Relaxed structures: BaLaGaO4

A uniaxial stress strained BaLaGaO4 along [001]. Positive strain is tensile. The atoms and the rest of the lattice relaxed, so that the only stress is the imposed one.

BaLaGaO4 (I4mm), -3% uniaxial strain along [001], relaxed in PBE (VASP) (doubtful):
{"group": "I4mm", "cell": {"a": 4.015, "c": 12.605}, "sites": [["Ba", "2a", 0, 0, 0.3559], ["Ga", "2a", 0, 0, 0.9984], ["La", "2a", 0, 0, 0.6383], ["O", "2a", 0, 0, 0.1579], ["O", "2a", 0, 0, 0.8288], ["O", "4b", 0, 0.5, 0.0103]]}

BaLaGaO4 (I4mm), -1.5% uniaxial strain along [001], relaxed in PBE (VASP) (doubtful):
{"group": "I4mm", "cell": {"a": 3.992, "c": 12.8}, "sites": [["Ba", "2a", 0, 0, 0.3555], ["Ga", "2a", 0, 0, 0.9992], ["La", "2a", 0, 0, 0.6387], ["O", "2a", 0, 0, 0.158], ["O", "2a", 0, 0, 0.8278], ["O", "4b", 0, 0.5, 0.0104]]}

BaLaGaO4 (I4mm), +1.5% uniaxial strain along [001], relaxed in PBE (VASP) (doubtful):
{"group": "I4mm", "cell": {"a": 3.956, "c": 13.19}, "sites": [["Ba", "2a", 0, 0, 0.3555], ["Ga", "2a", 0, 0, 0.007], ["La", "2a", 0, 0, 0.6408], ["O", "2a", 0, 0, 0.1586], ["O", "2a", 0, 0, 0.8183], ["O", "4b", 0, 0.5, 0.0099]]}

BaLaGaO4 (I4mm), +3% uniaxial strain along [001], relaxed in PBE (VASP) (doubtful):
{"group": "I4mm", "cell": {"a": 3.942, "c": 13.385}, "sites": [["Ba", "2a", 0, 0, 0.3556], ["Ga", "2a", 0, 0, 0.0123], ["La", "2a", 0, 0, 0.6416], ["O", "2a", 0, 0, 0.1593], ["O", "2a", 0, 0, 0.8121], ["O", "4b", 0, 0.5, 0.0095]]}

BaLaGaO4 (I4mm), +3% uniaxial strain along [001], other dimensions held, relaxed in PBE (VASP) (doubtful):
{"group": "I4mm", "cell": {"a": 3.971, "c": 13.385}, "sites": [["Ba", "2a", 0, 0, 0.3556], ["Ga", "2a", 0, 0, 0.0128], ["La", "2a", 0, 0, 0.6413], ["O", "2a", 0, 0, 0.1592], ["O", "2a", 0, 0, 0.8116], ["O", "4b", 0, 0.5, 0.0097]]}
